Relaxed structures: Ta3Ni4

A uniaxial stress strained Ta3Ni4 along [100]. Positive strain is tensile. The atoms and the rest of the lattice relaxed, so that the only stress is the imposed one.

Ta3Ni4 (I4/mmm), -2% uniaxial strain along [100], relaxed in r2SCAN (VASP):
{"group": "Immm", "cell": {"a": 3.081, "b": 3.182, "c": 19.481}, "sites": [["Ni", "4i", 0, 0, 0.135], ["Ni", "4i", 0, 0, 0.4327], ["Ta", "2a", 0, 0, 0], ["Ta", "4i", 0, 0, 0.2977]]}

Ta3Ni4 (I4/mmm), -2% uniaxial strain along [100], relaxed in PBEsol (VASP):
{"group": "Immm", "cell": {"a": 3.068, "b": 3.168, "c": 19.378}, "sites": [["Ni", "4i", 0, 0, 0.1351], ["Ni", "4i", 0, 0, 0.4325], ["Ta", "2a", 0, 0, 0], ["Ta", "4i", 0, 0, 0.2976]]}

Ta3Ni4 (I4/mmm), -1% uniaxial strain along [100], relaxed in r2SCAN (VASP):
{"group": "Immm", "cell": {"a": 3.113, "b": 3.163, "c": 19.443}, "sites": [["Ni", "4i", 0, 0, 0.1351], ["Ni", "4i", 0, 0, 0.4328], ["Ta", "2a", 0, 0, 0], ["Ta", "4i", 0, 0, 0.2977]]}

Ta3Ni4 (I4/mmm), -1% uniaxial strain along [100], relaxed in PBEsol (VASP):
{"group": "Immm", "cell": {"a": 3.099, "b": 3.149, "c": 19.342}, "sites": [["Ni", "4i", 0, 0, 0.1352], ["Ni", "4i", 0, 0, 0.4326], ["Ta", "2a", 0, 0, 0], ["Ta", "4i", 0, 0, 0.2976]]}

Ta3Ni4 (I4/mmm), +1% uniaxial strain along [100], relaxed in r2SCAN (VASP):
{"group": "Immm", "cell": {"a": 3.126, "b": 3.176, "c": 19.368}, "sites": [["Ni", "4i", 0, 0, 0.1353], ["Ni", "4i", 0, 0, 0.4328], ["Ta", "2a", 0, 0, 0], ["Ta", "4i", 0, 0, 0.2976]]}

Ta3Ni4 (I4/mmm), +1% uniaxial strain along [100], relaxed in PBEsol (VASP):
{"group": "Immm", "cell": {"a": 3.113, "b": 3.162, "c": 19.266}, "sites": [["Ni", "4i", 0, 0, 0.1354], ["Ni", "4i", 0, 0, 0.4326], ["Ta", "2a", 0, 0, 0], ["Ta", "4i", 0, 0, 0.2975]]}

Ta3Ni4 (I4/mmm), +2% uniaxial strain along [100], relaxed in r2SCAN (VASP):
{"group": "Immm", "cell": {"a": 3.109, "b": 3.207, "c": 19.331}, "sites": [["Ni", "4i", 0, 0, 0.1354], ["Ni", "4i", 0, 0, 0.4328], ["Ta", "2a", 0, 0, 0], ["Ta", "4i", 0, 0, 0.2976]]}

Ta3Ni4 (I4/mmm), +2% uniaxial strain along [100], relaxed in PBEsol (VASP):
{"group": "Immm", "cell": {"a": 3.095, "b": 3.193, "c": 19.23}, "sites": [["Ni", "4i", 0, 0, 0.1355], ["Ni", "4i", 0, 0, 0.4326], ["Ta", "2a", 0, 0, 0], ["Ta", "4i", 0, 0, 0.2975]]}

Ta3Ni4 (I4/mmm), +2% uniaxial strain along [100], other dimensions held, relaxed in r2SCAN (VASP):
{"group": "Immm", "cell": {"a": 3.144, "b": 3.207, "c": 19.406}, "sites": [["Ni", "4i", 0, 0, 0.1356], ["Ni", "4i", 0, 0, 0.433], ["Ta", "2a", 0, 0, 0], ["Ta", "4i", 0, 0, 0.2976]]}

Ta3Ni4 (I4/mmm), +2% uniaxial strain along [100], other dimensions held, relaxed in PBEsol (VASP):
{"group": "Immm", "cell": {"a": 3.131, "b": 3.193, "c": 19.303}, "sites": [["Ni", "4i", 0, 0, 0.1357], ["Ni", "4i", 0, 0, 0.4328], ["Ta", "2a", 0, 0, 0], ["Ta", "4i", 0, 0, 0.2975]]}
